Relaxed structures: InGeO3

Films of InGeO3 with (10-10) faces were cut to different thicknesses. Each has the bulk's composition, and bare surfaces. Indices refer to the conventional cell of the ordered crystal (P-31m). The in-plane lattice was held at the bulk's, and all atoms relaxed.

The (10-10) surface of InGeO3 (P-31m), 4.6 Å film, relaxed in HSE06 (VASP):
10
Lattice="5.3169 0 0 0 5.9612 0 0 0 16.0783" pbc="T T F"
O 1.486 1.368 6.547
O 3.831 4.593 6.547
In 0 0 6.606
O 4.04 1.041 8.039
Ge 2.383 1.773 8.039
Ge 2.934 4.188 8.039
O 1.277 4.92 8.039
In 0 0 9.472
O 1.486 1.368 9.532
O 3.831 4.593 9.532

The (10-10) surface of InGeO3 (P-31m), 4.6 Å film, relaxed in PBEsol (VASP):
10
Lattice="5.3315 0 0 0 5.9479 0 0 0 16.0783" pbc="T T F"
O 1.488 1.384 6.519
O 3.843 4.564 6.519
In 0 0 6.6
O 4.054 1.039 8.039
Ge 2.374 1.758 8.039
Ge 2.957 4.19 8.039
O 1.277 4.909 8.039
In 0 0 9.479
O 1.488 1.384 9.559
O 3.843 4.564 9.559

The (10-10) surface of InGeO3 (P-31m), 4.6 Å film, relaxed in r2SCAN (VASP):
10
Lattice="5.3274 0 0 0 5.9621 0 0 0 16.0783" pbc="T T F"
O 1.5 1.371 6.533
O 3.827 4.591 6.533
In 0 0 6.597
O 4.062 1.05 8.039
Ge 2.39 1.773 8.039
Ge 2.937 4.189 8.039
O 1.266 4.912 8.039
In 0 0 9.481
O 1.5 1.371 9.546
O 3.827 4.591 9.546

The (10-10) surface of InGeO3 (P-31m), 9.2 Å film, relaxed in HSE06 (VASP):
20
Lattice="5.3169 0 0 0 5.9612 0 0 0 20.6957" pbc="T T F"
O 1.6 1.267 6.552
O 3.717 4.694 6.552
In 0 0 6.658
O 4.214 1.15 8.046
Ge 2.527 1.763 7.981
Ge 2.79 4.198 7.981
O 1.103 4.811 8.046
O 1.76 1.19 9.496
O 3.557 4.771 9.496
In 0 0 9.625
In 2.658 0 11.071
O 4.418 1.19 11.199
O 0.898 4.771 11.199
O 1.556 1.15 12.65
O 3.761 4.811 12.65
Ge 5.185 1.763 12.715
Ge 0.131 4.198 12.715
In 2.658 0 14.037
O 4.258 1.267 14.144
O 1.059 4.694 14.144

The (10-10) surface of InGeO3 (P-31m), 9.2 Å film, relaxed in PBEsol (VASP):
20
Lattice="5.3315 0 0 0 5.9479 0 0 0 20.6957" pbc="T T F"
O 1.607 1.272 6.515
O 3.724 4.676 6.515
In 0 0 6.649
O 4.237 1.16 8.047
Ge 2.527 1.751 7.969
Ge 2.804 4.197 7.969
O 1.094 4.788 8.047
O 1.758 1.207 9.508
O 3.574 4.741 9.508
In 0 0 9.624
In 2.666 0 11.072
O 4.424 1.207 11.188
O 0.908 4.741 11.188
O 1.571 1.16 12.649
O 3.76 4.788 12.649
Ge 5.193 1.751 12.727
Ge 0.138 4.197 12.727
In 2.666 0 14.047
O 4.273 1.272 14.181
O 1.058 4.676 14.181

The (10-10) surface of InGeO3 (P-31m), 9.2 Å film, relaxed in r2SCAN (VASP):
20
Lattice="5.3274 0 0 0 5.9621 0 0 0 20.6957" pbc="T T F"
O 1.611 1.27 6.535
O 3.717 4.692 6.535
In 0 0 6.643
O 4.232 1.157 8.044
Ge 2.533 1.765 7.979
Ge 2.794 4.197 7.979
O 1.095 4.805 8.044
O 1.763 1.2 9.504
O 3.564 4.763 9.504
In 0 0 9.62
In 2.664 0 11.076
O 4.427 1.2 11.192
O 0.901 4.763 11.192
O 1.569 1.157 12.651
Ge 5.197 1.765 12.717
Ge 0.131 4.197 12.717
O 3.759 4.805 12.651
In 2.664 0 14.052
O 4.275 1.27 14.16
O 1.053 4.692 14.16

The (10-10) surface of InGeO3 (P-31m), 13.9 Å film, relaxed in HSE06 (VASP):
30
Lattice="5.3169 0 0 0 5.9612 0 0 0 25.3132" pbc="T T F"
O 1.602 1.266 6.563
O 3.715 4.695 6.563
In 0 0 6.656
O 4.22 1.154 8.045
Ge 2.53 1.762 7.993
Ge 2.787 4.199 7.993
O 1.097 4.807 8.045
O 1.772 1.184 9.51
O 3.545 4.778 9.51
In 0 0 9.611
In 2.658 0 11.111
O 4.468 1.174 11.206
O 0.849 4.787 11.206
O 1.674 1.162 12.657
Ge 5.315 1.767 12.657
Ge 0.002 4.194 12.657
O 3.643 4.799 12.657
O 4.468 1.174 14.107
O 0.849 4.787 14.107
In 2.658 0 14.202
In 0 0 15.702
O 1.772 1.184 15.803
O 3.545 4.778 15.803
O 4.22 1.154 17.268
Ge 2.53 1.762 17.32
Ge 2.787 4.199 17.32
O 1.097 4.807 17.268
In 0 0 18.657
O 1.602 1.266 18.75
O 3.715 4.695 18.75

The (10-10) surface of InGeO3 (P-31m), 13.9 Å film, relaxed in PBEsol (VASP):
30
Lattice="5.3315 0 0 0 5.9479 0 0 0 25.3132" pbc="T T F"
O 1.609 1.273 6.52
O 3.723 4.675 6.52
In 0 0 6.638
O 4.242 1.164 8.037
Ge 2.53 1.75 7.975
Ge 2.802 4.198 7.975
O 1.09 4.784 8.037
O 1.77 1.2 9.516
O 3.561 4.748 9.516
In 0 0 9.601
In 2.666 0 11.106
O 4.471 1.187 11.188
O 0.86 4.76 11.188
O 1.692 1.171 12.657
Ge 5.329 1.758 12.657
Ge 0.003 4.19 12.657
O 3.639 4.777 12.657
O 4.471 1.187 14.125
O 0.86 4.76 14.125
In 2.666 0 14.207
In 0 0 15.712
O 1.77 1.2 15.797
O 3.561 4.748 15.797
O 4.242 1.164 17.276
Ge 2.53 1.75 17.338
Ge 2.802 4.198 17.338
O 1.09 4.784 17.276
In 0 0 18.675
O 1.609 1.273 18.793
O 3.723 4.675 18.793

The (10-10) surface of InGeO3 (P-31m), 13.9 Å film, relaxed in r2SCAN (VASP):
30
Lattice="5.3274 0 0 0 5.9621 0 0 0 25.3132" pbc="T T F"
O 1.612 1.271 6.537
O 3.716 4.691 6.537
In 0 0 6.633
O 4.236 1.16 8.035
Ge 2.535 1.764 7.982
Ge 2.793 4.198 7.982
O 1.091 4.802 8.035
O 1.774 1.193 9.51
O 3.553 4.769 9.51
In 0 0 9.601
In 2.664 0 11.108
O 4.474 1.182 11.196
O 0.854 4.78 11.196
O 1.684 1.169 12.657
Ge 5.326 1.771 12.657
Ge 0.002 4.192 12.657
O 3.643 4.794 12.657
O 4.474 1.182 14.117
O 0.854 4.78 14.117
In 2.664 0 14.205
In 0 0 15.712
O 1.774 1.193 15.803
O 3.553 4.769 15.803
O 4.236 1.16 17.278
Ge 2.535 1.764 17.332
Ge 2.793 4.198 17.332
O 1.091 4.802 17.278
In 0 0 18.68
O 1.612 1.271 18.776
O 3.716 4.691 18.776

The (10-10) surface of InGeO3 (P-31m), 18.5 Å film, relaxed in HSE06 (VASP):
40
Lattice="5.3169 0 0 0 5.9612 0 0 0 29.9306" pbc="T T F"
O 1.602 1.265 6.567
O 3.714 4.696 6.567
In 0 0 6.663
Ge 2.53 1.762 7.997
Ge 2.787 4.199 7.997
O 4.22 1.154 8.051
O 1.097 4.807 8.051
O 1.771 1.184 9.514
O 3.546 4.777 9.514
In 0 0 9.619
In 2.658 0 11.111
O 4.468 1.174 11.215
O 0.849 4.787 11.215
O 1.676 1.166 12.655
Ge 5.316 1.766 12.667
Ge 0.001 4.195 12.667
O 3.64 4.795 12.655
O 4.478 1.169 14.121
O 0.839 4.792 14.121
In 2.658 0 14.191
In 0 0 15.74
O 1.82 1.169 15.809
O 3.497 4.792 15.809
O 4.335 1.166 17.275
Ge 2.658 1.766 17.263
Ge 2.659 4.195 17.263
O 0.982 4.795 17.275
O 1.809 1.174 18.715
O 3.507 4.787 18.715
In 0 0 18.819
In 2.658 0 20.312
O 4.43 1.184 20.417
O 0.887 4.777 20.417
O 1.561 1.154 21.879
Ge 5.188 1.762 21.933
Ge 0.129 4.199 21.933
O 3.756 4.807 21.879
In 2.658 0 23.268
O 4.261 1.265 23.363
O 1.056 4.696 23.363

The (10-10) surface of InGeO3 (P-31m), 18.5 Å film, relaxed in PBEsol (VASP):
40
Lattice="5.3315 0 0 0 5.9479 0 0 0 29.9306" pbc="T T F"
O 1.609 1.272 6.516
O 3.722 4.676 6.516
In 0 0 6.637
O 4.242 1.164 8.036
Ge 2.53 1.75 7.97
Ge 2.802 4.198 7.97
O 1.089 4.784 8.036
O 1.769 1.201 9.511
O 3.562 4.747 9.511
In 0 0 9.602
In 2.666 0 11.098
O 4.472 1.186 11.191
O 0.86 4.762 11.191
O 1.696 1.176 12.648
O 3.636 4.772 12.648
Ge 5.33 1.757 12.66
Ge 0.002 4.191 12.66
O 4.483 1.181 14.133
O 0.849 4.767 14.133
In 2.666 0 14.188
In 0 0 15.743
O 1.817 1.181 15.798
O 3.515 4.767 15.798
O 4.362 1.176 17.283
Ge 2.664 1.757 17.27
Ge 2.667 4.191 17.27
O 0.97 4.772 17.283
O 1.806 1.186 18.74
O 3.525 4.762 18.74
In 0 0 18.832
In 2.666 0 20.329
O 4.435 1.201 20.419
O 0.896 4.747 20.419
O 1.576 1.164 21.895
O 3.755 4.784 21.895
Ge 5.195 1.75 21.96
Ge 0.136 4.198 21.96
In 2.666 0 23.294
O 4.275 1.272 23.415
O 1.057 4.676 23.415

The (10-10) surface of InGeO3 (P-31m), 18.5 Å film, relaxed in r2SCAN (VASP):
40
Lattice="5.3274 0 0 0 5.9621 0 0 0 29.9306" pbc="T T F"
O 1.612 1.271 6.538
O 3.716 4.692 6.538
In 0 0 6.636
O 4.236 1.16 8.038
Ge 2.535 1.765 7.982
Ge 2.793 4.197 7.982
O 1.092 4.802 8.038
O 1.773 1.194 9.509
O 3.554 4.768 9.509
In 0 0 9.604
In 2.664 0 11.104
O 4.474 1.181 11.2
O 0.854 4.781 11.2
O 1.687 1.173 12.65
Ge 5.326 1.77 12.661
Ge 0.001 4.192 12.661
O 3.641 4.789 12.65
O 4.483 1.177 14.125
O 0.844 4.785 14.125
In 2.664 0 14.19
In 0 0 15.741
O 1.82 1.177 15.806
O 3.508 4.785 15.806
O 4.35 1.173 17.28
Ge 2.662 1.77 17.27
Ge 2.665 4.192 17.27
O 0.977 4.789 17.28
O 1.81 1.181 18.731
O 3.518 4.781 18.731
In 0 0 18.827
In 2.664 0 20.326
O 4.437 1.194 20.421
O 0.89 4.768 20.421
O 1.572 1.16 21.893
Ge 5.198 1.765 21.949
Ge 0.129 4.197 21.949
O 3.755 4.802 21.893
In 2.664 0 23.295
O 4.275 1.271 23.393
O 1.052 4.692 23.393
